Tetragonal ScPSe from first principles

The starting structure is a calculated one from the Alexandria database (agm002378840).

How was it computed?
We optimised the atoms and lattice with plane-wave PBEsol in our DFT code, keeping the symmetry. For comparison we relaxed it with the machine-learned potential PET-OMat-S.

Computing times, on virtual CPUs of a shared AMD EPYC server
Method | k-points | One run
PBEsol (our DFT code) | 7×7×3 | 14 s on 1 CPU
r2SCAN (our DFT code) | 7×7×3 | 7.9 s on 1 CPU
TM (VASP) | 7×7×3 | not given
HSE06 (our DFT code) | 4×4×2 | 32 s on 1 CPU
HISS (our DFT code) | 4×4×2 | 38 s on 1 CPU
PET-OMat-S | n/a | under 1 s on 1 CPU
One run is the wall time to compute the 6-atom cell from scratch, at fixed geometry with those k-points, plus any analysis of its bands, orbitals and charges, which differs between methods. Semilocal runs correct the energies, forces and stresses of HSE06 (our DFT code) and HISS (our DFT code) for a coarse k-mesh, and a single run's time leaves them out.

The formation energy's elemental references include orthorhombic P.

Where are the atoms?
The crystal is tetragonal (P4/nmm). Its primitive cell in extended XYZ format, in Å:
6
Lattice="3.5596 0 0 0 3.5596 0 0 0 8.2485" pbc="T T T"
P 0 0 0
P 1.78 1.78 0
Sc 1.78 0 2.131
Sc 0 1.78 6.118
Se 1.78 0 5.174
Se 0 1.78 3.074

What does the calculation predict?
Formation energy (eV/atom): PBEsol gives −1.342, PET-OMat-S gives −1.246

What is known of its stability?
At 0 K, PBEsol finds it unstable, with imaginary vibration at the zone centre (down to 162i cm⁻¹).